Crystal record: Ba3SrIr4 (Pm)

Ba3SrIr4 was modelled from BaIr (R-3m) by relaxing it anew from a structure of space group Pnma, then replacing 25% of the Ba by Sr in an ordered pattern.

Method
r2SCAN: meta-GGA DFT (VASP), gave the structure
PBEsol: plane-wave DFT (VASP), relaxed for itself
PET-OMat-S: machine-learned potential, relaxed for itself
BEEF-vdW: plane-wave DFT (VASP), relaxed for itself

Computing times, on virtual CPUs of a shared Intel Xeon server
Method | k-points | One run
r2SCAN (VASP) | 4×9×7 | 4 min on 8 CPUs
PBEsol (VASP) | 4×9×7 | 3.6 min on 6 CPUs
BEEF-vdW (VASP) | 4×9×7 | 3 min on 8 CPUs
PET-OMat-S | n/a | under 1 s on 1 CPU
One run is the wall time to compute the 8-atom cell from scratch, at fixed geometry with those k-points, plus any analysis of its bands, orbitals and charges, which differs between methods.

BEEF-vdW is a GGA with nonlocal correlation for dispersion forces, fitted with surface chemistry in mind. The density of states is a broadened average over interpolated bands, and can be 20% or more from the value at the Fermi level itself.

Structure
The crystal is monoclinic (Pm). Its primitive cell in extended XYZ format, in Å:
8
Lattice="8.9554 0 0.0573 0 4.596 0 0.0375 0 5.8317" pbc="T T T"
Sr 1.613 1.149 0.44
Ba 7.443 3.447 5.475
Ba 2.891 3.447 3.351
Ba 6.067 1.149 2.561
Ir 0.215 1.149 3.199
Ir 8.818 3.447 2.595
Ir 4.273 3.447 0.375
Ir 4.652 1.149 5.559

Properties
Property | r2SCAN | PBEsol | PET-OMat-S | BEEF-vdW
Formation energy (eV/atom) | −0.318 | −0.150 | −0.215 | −0.265
Volume per atom (Å³) | 30.00 | 28.88 | 30.71 | 30.86
Bulk modulus (GPa) | n/a | n/a | 53 | n/a
Density of states within 0.4 eV of E_F (states/eV per atom) | 0.51 | 0.57 | n/a | 0.62

It has no band gap in r2SCAN, and the states at the Fermi level are mainly Ir d and Ir p.

Stability
At 0 K, PET-OMat-S finds no imaginary vibration in a supercell of 64 atoms. Its r2SCAN energy of mixing from BaIr and SrIr in the Pnma structure is +4 meV/atom.